Relaxed structures from a DFT study of As on Zn's site in ZnInGaO4 (R3m); ordered model

They can include metastable forms, forms that only their symmetry keeps from distorting, and reference structures, such as a clean host or a free molecule. Many lattices were held, and may come from another functional.

A supercell with the defect (1 As, 9 Ga, 9 In, 36 O and 8 Zn atoms, charge +1), relaxed in r2SCAN:
63
Lattice="-4.9757 -8.6182 0 -9.9514 0 0 3.3171 -3.8303 -8.603" pbc="T T T"
Zn -4.922 -6.767 -8.602
Zn -1.674 -6.695 -8.587
O -1.74 -10.718 -8.196
O 1.749 -4.617 -8.192
O -8.3 -10.548 -8.056
O 0.006 -7.671 -8.061
O -5.013 -10.501 -8.032
O -3.276 -7.756 -8.036
O -6.625 -7.636 -8.047
O -1.55 -4.792 -8.024
O -4.453 -5.075 -7.848
O -10.012 -9.607 -6.2
O -8.308 -6.635 -6.194
O -6.557 -3.884 -6.183
Ga -8.304 -10.528 -6.079
Ga -4.977 -10.527 -6.068
O -6.651 -9.571 -6.075
O -3.27 -9.645 -6.107
Ga -9.972 -7.658 -6.093
Ga -6.649 -7.656 -6.079
Ga -3.304 -7.71 -6.078
O -1.676 -6.706 -6.084
Ga -1.612 -4.783 -6.066
O 0.073 -3.825 -6.099
Ga -11.599 -10.599 -6.004
Ga -4.834 -4.853 -6.041
Ga -8.246 -4.76 -5.995
O -3.219 -3.781 -5.971
O -4.971 -6.799 -5.946
O -9.946 -7.675 -4.153
O -6.702 -7.651 -4.127
O -3.312 -7.716 -4.095
O -8.263 -4.761 -4.087
O -4.97 -4.756 -4.124
O -1.615 -4.793 -4.102
O -6.626 -1.959 -4.094
O -3.383 -1.882 -4.122
O -0.011 -1.878 -4.102
In -4.993 -6.675 -3.153
In -13.259 -9.592 -3.052
In -6.704 -9.571 -3.108
In -11.611 -6.704 -3.053
In -3.307 -3.82 -3.059
In -9.967 -9.571 -3.012
In -8.316 -6.693 -3.035
In -9.955 -3.816 -3.02
In -6.619 -3.832 -2.973
O -11.626 -8.615 -1.979
O -8.315 -8.599 -1.989
O -6.629 -5.758 -2.004
O -3.341 -5.756 -2.007
O -9.957 -5.741 -1.977
O -4.965 -2.872 -1.958
O -8.309 -2.848 -1.966
O -1.668 -2.834 -1.984
O -5.108 -8.54 -1.945
Zn -6.69 -5.771 -0.051
As -9.892 -0.048 -0.085
Zn -8.317 -8.545 -0.039
Zn -9.979 -5.723 -0.006
Zn -3.297 -5.747 -0.041
Zn -1.661 -2.876 -0.012
Zn -6.526 -0.006 -0.01

A supercell with the defect (1 As, 25 Ga, 25 In, 100 O and 24 Zn atoms, charge +1), relaxed in r2SCAN:
175
Lattice="-8.2929 -4.7879 8.603 0 9.5758 8.603 -8.2929 4.7879 -8.603" pbc="T T T"
O -8.228 4.749 -6.173
Ga -6.506 3.756 -6.036
Ga -9.906 3.854 -5.985
Ga -8.291 6.649 -5.986
O -9.921 3.844 -4.081
O -6.641 3.834 -4.112
O -8.29 6.668 -4.081
In -13.267 1.922 -3.058
In -6.634 1.896 -3.09
In -3.32 1.916 -3.057
In -4.96 4.796 -3.09
In -8.298 10.527 -3.058
In -9.954 1.912 -2.993
In -11.603 4.792 -3.01
In -8.271 4.775 -2.961
In -9.952 7.651 -3.01
In -6.634 7.663 -2.993
O -11.619 2.871 -1.969
O -8.275 2.852 -1.966
O -4.983 2.876 -2.008
O -9.95 5.744 -1.953
O -6.608 5.74 -1.966
O -8.296 8.626 -1.969
Zn -3.382 0.052 -0.05
Zn -9.9 0.009 -0.003
Zn -14.906 2.858 -0.017
Zn -11.611 2.871 0.011
Zn -8.285 2.872 0.009
Zn -5.008 2.891 -0.043
Zn -1.735 2.901 -0.05
Zn -6.63 5.738 0.008
Zn -9.96 5.75 0.024
Zn -8.292 8.62 0.011
Zn -4.958 8.568 -0.003
Zn -9.929 11.479 -0.017
O -13.273 1.884 0.555
O -9.948 1.922 0.558
O -6.627 1.913 0.562
O -3.351 1.934 0.551
O -11.627 4.789 0.554
O -8.295 4.788 0.557
O -4.971 4.782 0.562
O -9.962 7.674 0.554
O -6.639 7.653 0.558
O -8.269 10.552 0.555
O -14.986 2.83 2.409
O -9.945 11.561 2.409
Ga -11.571 -0.952 2.527
Ga -4.954 -0.96 2.526
Ga -8.266 -0.945 2.518
O -9.913 0.015 2.529
O -6.602 0.003 2.512
O -3.257 -0.023 2.453
Ga -13.266 1.919 2.537
Ga -9.947 1.923 2.531
Ga -6.624 1.916 2.531
Ga -3.306 1.908 2.521
O -1.609 2.831 2.452
O -11.615 2.88 2.5
O -8.284 2.874 2.513
O -4.961 2.864 2.534
Ga -14.945 4.775 2.522
Ga -11.619 4.793 2.528
Ga -8.295 4.789 2.531
Ga -4.972 4.778 2.531
Ga -1.646 4.769 2.526
O -13.29 5.74 2.5
O -9.959 5.749 2.495
O -6.632 5.737 2.513
O -3.303 5.715 2.512
Ga -3.315 7.63 2.518
Ga -13.271 7.662 2.518
Ga -9.961 7.665 2.528
Ga -6.64 7.652 2.53
O -11.616 8.639 2.5
O -8.302 8.618 2.5
O -4.97 8.577 2.529
Ga -8.296 10.529 2.537
Ga -4.962 10.496 2.527
Ga -11.609 10.554 2.522
O -13.19 0.045 2.651
O -6.635 11.4 2.65
O -11.572 -0.97 4.489
O -8.269 -0.923 4.475
O -4.945 -0.945 4.48
O -9.961 1.936 4.481
O -6.634 1.918 4.484
O -3.291 1.899 4.471
O -13.299 1.974 4.49
O -14.935 4.759 4.471
O -11.615 4.798 4.479
O -8.306 4.795 4.481
O -4.978 4.785 4.484
O -1.655 4.754 4.48
O -3.335 7.621 4.474
O -13.255 7.652 4.47
O -9.963 7.659 4.479
O -6.658 7.657 4.481
O -8.359 10.53 4.49
O -4.947 10.506 4.489
O -11.59 10.554 4.471
In -8.308 -2.819 5.496
In -9.948 0.021 5.544
In -4.975 2.872 5.541
In -14.909 8.607 5.512
In -4.993 8.603 5.544
In -1.713 8.603 5.496
In -6.623 0.013 5.56
In -11.615 2.886 5.559
In -8.296 2.882 5.551
In -13.268 5.742 5.552
In -6.644 5.743 5.551
In -3.323 5.728 5.56
In -9.961 5.751 5.567
In -11.607 8.619 5.552
In -8.307 8.615 5.559
O -9.949 -1.903 6.6
O -6.643 -1.921 6.615
O -11.615 0.963 6.608
O -8.292 0.966 6.615
O -4.973 0.966 6.624
O -13.267 3.845 6.631
O -9.955 3.835 6.62
O -6.635 3.83 6.612
O -3.323 3.823 6.624
O -14.939 6.717 6.602
O -11.624 6.711 6.628
O -8.3 6.703 6.62
O -4.983 6.697 6.615
O -1.658 6.712 6.615
O -13.287 9.579 6.602
O -9.964 9.567 6.631
O -6.643 9.576 6.608
O -3.328 9.567 6.599
As -16.537 9.544 8.522
Zn -11.609 0.941 8.58
Zn -8.296 0.968 8.58
Zn -4.99 0.96 8.6
Zn -9.951 3.832 8.588
Zn -6.641 3.834 8.577
Zn -3.327 3.841 8.6
Zn -14.859 6.625 8.576
Zn -11.618 6.707 8.612
Zn -8.295 6.702 8.588
Zn -4.987 6.7 8.58
Zn -13.166 9.556 8.575
Zn -6.62 9.583 8.58
O -8.398 -3.035 8.998
O -1.575 8.788 8.998
O -9.939 -0.012 9.157
O -6.656 -0.024 9.151
O -11.587 2.842 9.159
O -8.29 2.874 9.163
O -4.986 2.878 9.159
O -13.223 5.663 9.174
O -9.941 5.739 9.164
O -6.635 5.742 9.163
O -3.309 5.775 9.151
O -11.516 8.618 9.174
O -8.255 8.613 9.159
O -4.96 8.613 9.157
O -14.424 8.329 9.351
O -8.297 0.966 11.132
Ga -8.297 2.879 11.127
O -9.958 3.823 11.139
O -6.639 3.833 11.142
Ga -9.954 5.747 11.123
Ga -6.643 5.745 11.127
O -11.609 6.702 11.12
O -8.29 6.712 11.139
O -4.986 6.702 11.132
O -8.297 2.896 13.106
O -9.942 5.74 13.082
O -6.658 5.736 13.106
O -8.417 4.859 15.271

A supercell with the defect (1 As, 9 Ga, 9 In, 36 O and 8 Zn atoms, charge +1), relaxed in HSE06:
63
Lattice="-4.9688 -8.6062 0 -9.9376 0 0 3.3125 -3.825 -8.6122" pbc="T T T"
Zn -4.911 -6.756 -8.611
Zn -1.663 -6.692 -8.602
O -1.737 -10.717 -8.228
O 1.76 -4.608 -8.228
O -8.287 -10.537 -8.057
O 0.015 -7.668 -8.06
O -5.002 -10.491 -8.033
O -3.264 -7.751 -8.039
O -6.615 -7.629 -8.048
O -1.541 -4.788 -8.026
O -4.445 -5.071 -7.837
O -9.999 -9.604 -6.197
O -8.29 -6.623 -6.191
O -6.558 -3.875 -6.183
Ga -8.287 -10.52 -6.085
Ga -4.964 -10.518 -6.072
O -6.637 -9.563 -6.075
O -3.257 -9.638 -6.109
Ga -9.956 -7.652 -6.097
Ga -6.634 -7.651 -6.082
Ga -3.296 -7.704 -6.084
O -1.67 -6.702 -6.085
Ga -1.607 -4.78 -6.072
O 0.083 -3.826 -6.103
Ga -11.58 -10.589 -5.991
O -4.959 -6.799 -5.951
Ga -4.828 -4.85 -6.046
Ga -8.231 -4.757 -5.975
O -3.208 -3.778 -5.97
O -9.929 -7.668 -4.159
O -3.306 -7.711 -4.095
O -6.687 -7.644 -4.129
O -8.251 -4.756 -4.079
O -4.962 -4.756 -4.132
O -1.606 -4.79 -4.107
O -6.614 -1.96 -4.089
O -3.373 -1.882 -4.125
O -0.005 -1.879 -4.104
In -4.984 -6.669 -3.159
In -13.237 -9.582 -3.057
In -6.691 -9.561 -3.116
In -11.591 -6.699 -3.065
In -3.299 -3.818 -3.076
In -9.949 -9.562 -3.02
In -8.302 -6.689 -3.044
In -9.94 -3.814 -3.024
In -6.606 -3.829 -2.976
O -11.605 -8.607 -1.992
O -8.304 -8.589 -2.005
O -5.103 -8.53 -1.952
O -6.619 -5.751 -2.019
O -9.941 -5.738 -1.991
O -3.331 -5.748 -2.027
O -4.953 -2.873 -1.973
O -8.295 -2.846 -1.976
O -1.665 -2.837 -2.002
Zn -6.677 -5.769 -0.058
Zn -3.292 -5.747 -0.052
As -9.882 -0.048 -0.101
Zn -8.299 -8.536 -0.047
Zn -9.962 -5.72 -0.011
Zn -1.652 -2.873 -0.022
Zn -6.519 -0.015 -0.012

A supercell with the defect (1 As, 9 Ga, 9 In, 36 O and 8 Zn atoms, charge +1), relaxed in PBEsol:
63
Lattice="-4.9748 -8.6167 0 -9.9497 0 0 3.3166 -3.8296 -8.5971" pbc="T T T"
Zn -1.648 -6.707 -8.594
As -6.59 -3.905 -8.592
O -1.688 -10.66 -8.135
O -8.278 -10.543 -8.051
O 0.011 -7.681 -8.052
O 1.654 -4.714 -8.099
O -4.992 -10.519 -8.034
O -3.28 -7.715 -8.038
O -6.618 -7.642 -8.044
O -1.598 -4.803 -8.024
O -4.674 -4.924 -7.942
O -9.981 -9.61 -6.168
O -6.586 -3.881 -6.225
Ga -8.285 -10.537 -6.076
Ga -4.969 -10.534 -6.065
O -6.633 -9.575 -6.075
O -3.273 -9.627 -6.117
Ga -9.954 -7.672 -6.08
Ga -6.631 -7.661 -6.073
Ga -3.292 -7.699 -6.071
O -8.295 -6.677 -6.149
O -1.656 -6.713 -6.082
Ga -1.622 -4.794 -6.056
O 0.039 -3.83 -6.078
Ga -11.593 -10.577 -6.016
O -4.953 -6.76 -6.018
Ga -8.283 -4.789 -6.007
Ga -4.868 -4.838 -6.033
O -3.249 -3.812 -6.016
O -9.935 -7.681 -4.137
O -6.656 -7.652 -4.121
O -3.305 -7.702 -4.105
O -8.254 -4.771 -4.095
O -4.978 -4.764 -4.118
O -1.627 -4.796 -4.1
O -6.619 -1.966 -4.104
O -3.347 -1.904 -4.122
O 0.009 -1.894 -4.105
In -13.248 -9.59 -3.053
In -6.665 -9.576 -3.095
In -11.595 -6.709 -3.053
In -4.973 -6.684 -3.111
In -9.946 -9.58 -3.028
In -8.294 -6.702 -3.039
In -9.942 -3.824 -3.029
In -6.617 -3.837 -2.972
In -3.299 -3.827 -3.049
O -11.605 -8.622 -1.989
O -8.289 -8.611 -1.99
O -5.029 -8.572 -1.957
O -6.617 -5.763 -1.987
O -3.322 -5.756 -2.002
O -9.939 -5.745 -1.982
O -8.293 -2.857 -1.967
O -4.954 -2.874 -1.965
O -1.651 -2.847 -1.984
Zn -11.502 -8.611 -0.025
Zn -8.334 -8.569 -0.039
Zn -6.671 -5.757 -0.032
Zn -13.229 -5.75 -0.038
Zn -9.953 -5.726 -0.014
Zn -11.609 -2.896 -0.017
Zn -8.243 -2.924 -0.001
